Relaxed structures: Ni3Sb

In Ni3Sb, a fraction x of the Ni atoms was replaced by Cu. Every composition used one cell of 8 atoms with 6 of these sites, and the atoms and the lattice relaxed.

Ni3Sb (Pm-3m), relaxed in r2SCAN (VASP):
{"group": "Pm-3m", "cell": {"a": 3.694}, "sites": [["Ni", "3c", 0, 0.5, 0.5], ["Sb", "1a", 0, 0, 0]]}

Ni3Sb (Pm-3m), relaxed in SG4 (VASP):
{"group": "Pm-3m", "cell": {"a": 3.681}, "sites": [["Ni", "3c", 0, 0.5, 0.5], ["Sb", "1a", 0, 0, 0]]}

CuNi5Sb2 (I4/mmm), relaxed in PBEsol (VASP):
{"group": "I4/mmm", "cell": {"a": 5.278, "c": 7.298}, "sites": [["Cu", "2b", 0, 0, 0.5], ["Ni", "2a", 0, 0, 0], ["Ni", "8f", 0.25, 0.25, 0.25], ["Sb", "4c", 0, 0.5, 0]]}

CuNi5Sb2 (I4/mmm), relaxed in SG4 (VASP):
{"group": "I4/mmm", "cell": {"a": 5.277, "c": 7.298}, "sites": [["Cu", "2b", 0, 0, 0.5], ["Ni", "2a", 0, 0, 0], ["Ni", "8f", 0.25, 0.25, 0.25], ["Sb", "4c", 0, 0.5, 0]]}

Cu3Ni3Sb2 (Fmmm), relaxed in PBEsol (VASP):
{"group": "Fmmm", "cell": {"a": 7.265, "b": 7.513, "c": 7.739}, "sites": [["Cu", "4b", 0, 0, 0.5], ["Cu", "8e", 0.25, 0.25, 0], ["Ni", "4a", 0, 0, 0], ["Ni", "8c", 0, 0.25, 0.25], ["Sb", "8d", 0.25, 0, 0.25]]}

Cu3Ni3Sb2 (Fmmm), relaxed in SG4 (VASP):
{"group": "Fmmm", "cell": {"a": 7.266, "b": 7.511, "c": 7.732}, "sites": [["Cu", "4b", 0, 0, 0.5], ["Cu", "8e", 0.25, 0.25, 0], ["Ni", "4a", 0, 0, 0], ["Ni", "8c", 0, 0.25, 0.25], ["Sb", "8d", 0.25, 0, 0.25]]}

Cu5NiSb2 (I4/mmm), relaxed in PBEsol (VASP):
{"group": "I4/mmm", "cell": {"a": 5.347, "c": 7.743}, "sites": [["Cu", "2a", 0, 0, 0], ["Cu", "8f", 0.25, 0.25, 0.25], ["Ni", "2b", 0, 0, 0.5], ["Sb", "4c", 0, 0.5, 0]]}

Cu5NiSb2 (I4/mmm), relaxed in SG4 (VASP):
{"group": "I4/mmm", "cell": {"a": 5.344, "c": 7.737}, "sites": [["Cu", "2a", 0, 0, 0], ["Cu", "8f", 0.25, 0.25, 0.25], ["Ni", "2b", 0, 0, 0.5], ["Sb", "4c", 0, 0.5, 0]]}

Cu3Sb (Pm-3m), relaxed in r2SCAN (VASP):
{"group": "Pm-3m", "cell": {"a": 3.867}, "sites": [["Cu", "3c", 0, 0.5, 0.5], ["Sb", "1a", 0, 0, 0]]}

Cu3Sb (Pm-3m), relaxed in PBEsol (VASP):
{"group": "Pm-3m", "cell": {"a": 3.844}, "sites": [["Cu", "3c", 0, 0.5, 0.5], ["Sb", "1a", 0, 0, 0]]}

Cu3Sb (Pm-3m), relaxed in SG4 (VASP):
{"group": "Pm-3m", "cell": {"a": 3.841}, "sites": [["Cu", "3c", 0, 0.5, 0.5], ["Sb", "1a", 0, 0, 0]]}
